Relaxed structures: AuGeBi

In AuGeBi, every Au atom was replaced by Cu or Ag. Each began in the structure of AuGeBi, and the atoms and the lattice relaxed within its symmetry.

AuGeBi (P3m1), relaxed in PBEsol (our DFT code):
{"group": "P3m1", "cell": {"a": 4.101, "c": 4.771}, "sites": [["Au", "1b", "1/3", "2/3", 0.0639], ["Bi", "1a", 0, 0, 0.7166], ["Ge", "1c", "2/3", "1/3", 0.2768]]}

AuGeBi (P3m1), relaxed in r2SCAN (our DFT code):
{"group": "P3m1", "cell": {"a": 4.123, "c": 4.847}, "sites": [["Au", "1b", "1/3", "2/3", 0.0619], ["Bi", "1a", 0, 0, 0.7213], ["Ge", "1c", "2/3", "1/3", 0.2742]]}

AuGeBi (P3m1), relaxed in r2SCAN-L (VASP):
{"group": "P3m1", "cell": {"a": 4.101, "c": 4.936}, "sites": [["Au", "1b", "1/3", "2/3", 0.0592], ["Bi", "1a", 0, 0, 0.7036], ["Ge", "1c", "2/3", "1/3", 0.2946]]}

AuGeBi (P3m1), relaxed in HSE03+SOC (our DFT code):
{"group": "P3m1", "cell": {"a": 4.19, "c": 4.819}, "sites": [["Au", "1b", "1/3", "2/3", 0.0663], ["Bi", "1a", 0, 0, 0.7371], ["Ge", "1c", "2/3", "1/3", 0.254]]}

AuGeBi (P3m1), relaxed in HSE06 (our DFT code):
{"group": "P3m1", "cell": {"a": 4.224, "c": 4.733}, "sites": [["Au", "1b", "1/3", "2/3", 0.0671], ["Bi", "1a", 0, 0, 0.7447], ["Ge", "1c", "2/3", "1/3", 0.2456]]}

CuGeBi (P3m1), relaxed in r2SCAN (our DFT code):
{"group": "P3m1", "cell": {"a": 4.076, "c": 4.614}, "sites": [["Bi", "1a", 0, 0, 0.7641], ["Cu", "1b", "1/3", "2/3", 0.0812], ["Ge", "1c", "2/3", "1/3", 0.2121]]}

CuGeBi (P3m1), relaxed in r2SCAN-L (VASP):
{"group": "P3m1", "cell": {"a": 4.098, "c": 4.643}, "sites": [["Bi", "1a", 0, 0, 0.7635], ["Cu", "1b", "1/3", "2/3", 0.0797], ["Ge", "1c", "2/3", "1/3", 0.2143]]}

CuGeBi (P3m1), relaxed in HSE06 (our DFT code):
{"group": "P3m1", "cell": {"a": 4.13, "c": 4.407}, "sites": [["Bi", "1a", 0, 0, 0.7503], ["Cu", "1b", "1/3", "2/3", 0.0941], ["Ge", "1c", "2/3", "1/3", 0.213]]}

AgGeBi (P3m1), unstable to distortion according to a learned potential, relaxed in r2SCAN (our DFT code) (doubtful: the cell's symmetry or starting geometry may have kept it from a lower structure):
{"group": "P3m1", "cell": {"a": 4.407, "c": 4.27}, "sites": [["Ag", "1b", "1/3", "2/3", 0.0996], ["Bi", "1a", 0, 0, 0.7285], ["Ge", "1c", "2/3", "1/3", 0.2293]]}

AgGeBi (P3m1), unstable to distortion according to a learned potential, relaxed in r2SCAN-L (VASP) (doubtful: the cell's symmetry or starting geometry may have kept it from a lower structure):
{"group": "P3m1", "cell": {"a": 4.446, "c": 4.232}, "sites": [["Ag", "1b", "1/3", "2/3", 0.104], ["Bi", "1a", 0, 0, 0.7195], ["Ge", "1c", "2/3", "1/3", 0.2339]]}

AgGeBi (P3m1), unstable to distortion according to a learned potential, relaxed in HSE03+SOC (our DFT code):
{"group": "P3m1", "cell": {"a": 4.449, "c": 4.245}, "sites": [["Ag", "1b", "1/3", "2/3", 0.1086], ["Bi", "1a", 0, 0, 0.7165], ["Ge", "1c", "2/3", "1/3", 0.2323]]}

AgGeBi (P3m1), held on the lattice of AuGeBi, relaxed in PBEsol (our DFT code):
{"group": "P3m1", "cell": {"a": 4.1, "c": 4.772}, "sites": [["Ag", "1b", "1/3", "2/3", 0.0647], ["Bi", "1a", 0, 0, 0.6828], ["Ge", "1c", "2/3", "1/3", 0.31]]}

AgGeBi (P3m1), held on the lattice of AuGeBi, relaxed in r2SCAN (our DFT code):
{"group": "P3m1", "cell": {"a": 4.126, "c": 4.844}, "sites": [["Ag", "1b", "1/3", "2/3", 0.0632], ["Bi", "1a", 0, 0, 0.6658], ["Ge", "1c", "2/3", "1/3", 0.3285]]}

AgGeBi (P3m1), held on the lattice of AuGeBi, relaxed in r2SCAN-L (VASP):
{"group": "P3m1", "cell": {"a": 4.106, "c": 4.925}, "sites": [["Ag", "1b", "1/3", "2/3", 0.0608], ["Bi", "1a", 0, 0, 0.666], ["Ge", "1c", "2/3", "1/3", 0.3306]]}

AgGeBi (P3m1), held on the lattice of AuGeBi, relaxed in HSE06 (our DFT code):
{"group": "P3m1", "cell": {"a": 4.272, "c": 4.675}, "sites": [["Ag", "1b", "1/3", "2/3", 0.0709], ["Bi", "1a", 0, 0, 0.6577], ["Ge", "1c", "2/3", "1/3", 0.3287]]}
